Crystal record: KNaC2N2 (Pmc21)

KNaC2N2 was derived from LiCN (Pnma) by replacing Li by K, then replacing 50% of the K by Na in an ordered pattern.

Structure relaxed by r2SCAN in our DFT code. Also run on that structure: G0W0@HSE06 (VASP). Relaxed separately: PBEsol (our DFT code).

Computing times, on virtual CPUs of a shared AMD EPYC server
Method | k-points | One run
r2SCAN (our DFT code) | 2×5×3 | 47 s on 1 CPU
PBEsol (our DFT code) | 2×5×3 | 24 s on 1 CPU
MGGAC (VASP) | 2×5×3 | not given
HSE06 (Quantum ESPRESSO) | 1×3×2 | not given
HISS (our DFT code) | 1×3×2 | 34 s on 1 CPU
G0W0@HSE06 (VASP) | 1×2×1 | not given
evGW0@r2SCAN (VASP) | 1×3×2 | not given
G0W0+BSE (VASP) | 2×4×2 | not given
One run is the wall time to compute the 12-atom cell from scratch, at fixed geometry with those k-points, plus any analysis of its bands, orbitals and charges, which differs between methods. The time of a method with +BSE in its name includes its semilocal bands and screening, but not the run whose gap it borrows.

A machine-learned potential finds that this structure, once disturbed, distorts and gains at least 18 meV per atom. The G0W0@HSE06 gap is rough, as its basis and k-mesh aren't fully converged. The formation energy's elemental references include diamond-cubic C.

The crystal is orthorhombic (Pmc21). Its primitive cell in POSCAR format:
KNaC2N2
1.0
9.7752 0 0
0 4.5365 0
0 0 8.5682
Na K C N
2 2 4 4
Direct
0.1422 0.25 0.0587
0.6422 0.25 0.4413
0.8335 0.75 0.9687
0.3335 0.75 0.5313
0.3193 0.25 0.2674
0.6793 0.75 0.6799
0.1793 0.75 0.8201
0.8193 0.25 0.2326
0.4057 0.25 0.3616
0.62 0.75 0.5613
0.12 0.75 0.9387
0.9057 0.25 0.1384

Method | Band gap (eV) | Formation energy (eV/atom) | Volume per atom (Å³) | Mean static permittivity
r2SCAN | 6.27 | −0.300 | 31.66 | 3.0
G0W0@HSE06 | 9.84 | n/a | n/a | n/a
PBEsol | 5.65 | −0.125 | 31.60 | 3.0

In r2SCAN the gap is indirect; the valence edge is mainly C p and N p. The self-consistent evGW0@r2SCAN in the program VASP gives a band gap of 10.22 eV. Local-orbital LDA in the program SIESTA has no result, as its relaxation didn't settle in 14 steps. r2SCAN+D4 in our DFT code has no result, as its relaxation didn't settle in 14 steps. Excitons were added by the Bethe-Salpeter equation (G0W0+BSE, in VASP), on PBEsol bands moved rigidly to the gap of G0W0@HSE06. In tests, such excitons' binding energies lay up to 35% above those of published calculations. The ions are held still. In a polar crystal their screening weakens the real binding, at times severalfold if it is well under 1 eV. The equation's k-mesh and limited bands can put its refractive index 5% off, or 10% near the absorption edge. Too narrow a borrowed gap puts the excitons too low by as much, and an index too high. In G0W0+BSE, the lowest direct exciton's binding energy is 4.30 eV, the lowest bright exciton's energy is 5.60 eV and the mean refractive index at 589 nm is 1.33. The binding energy counts from the smallest direct gap, and that exciton is bright.

At 0 K, r2SCAN finds no imaginary vibration at the zone centre, though PBEsol finds almost no stiffness against one strain.